Relaxed structures: FeSi

The amount of Co in FeSi was varied, by putting it in place of one Fe atom in cells of 32, 16 and 8 atoms. In each cell the atoms and the lattice relaxed.

Co substituting for Fe in FeSi (P213), 6.25% Co, spin-polarized, relaxed in PBEsol (VASP):
{"group": "R3", "cell": {"a": 12.457, "c": 7.635}, "sites": [["Co", "3a", 0, 0, 0.1107], ["Fe", "9b", 0, 0.5, 0.1128], ["Fe", "9b", 0.0082, 0.629, 0.6292], ["Fe", "9b", 0.0083, 0.129, 0.6292], ["Fe", "9b", 0.0372, 0.2121, 0.9618], ["Fe", "9b", 0.1755, 0.4631, 0.9641], ["Si", "3a", 0, 0, 0.4084], ["Si", "9b", 0.0525, 0.3555, 0.1972], ["Si", "9b", 0.0533, 0.856, 0.1971], ["Si", "9b", 0.1365, 0.1142, 0.8626], ["Si", "9b", 0.1441, 0.697, 0.1971], ["Si", "9b", 0.1665, 0.3338, 0.7426]]}

Co substituting for Fe in FeSi (P213), 12.5% Co, spin-polarized, relaxed in PBEsol (VASP):
{"group": "R3", "cell": {"a": 6.226, "c": 15.281}, "sites": [["Co", "3a", 0, 0, 0.0694], ["Fe", "3a", 0, 0, 0.5688], ["Fe", "9b", 0.0914, 0.4079, 0.477], ["Fe", "9b", 0.0921, 0.4078, 0.9766], ["Si", "3a", 0, 0, 0.4204], ["Si", "3a", 0, 0, 0.9205], ["Si", "9b", 0.0443, 0.7728, 0.693], ["Si", "9b", 0.0445, 0.7711, 0.1936]]}

Co substituting for Fe in FeSi (P213), 25% Co, spin-polarized, relaxed in PBEsol (VASP):
{"group": "R3", "cell": {"a": 6.228, "c": 7.655}, "sites": [["Co", "3a", 0, 0, 0.3599], ["Fe", "9b", 0.0931, 0.6859, 0.547], ["Si", "3a", 0, 0, 0.657], ["Si", "9b", 0.0433, 0.2728, 0.114]]}
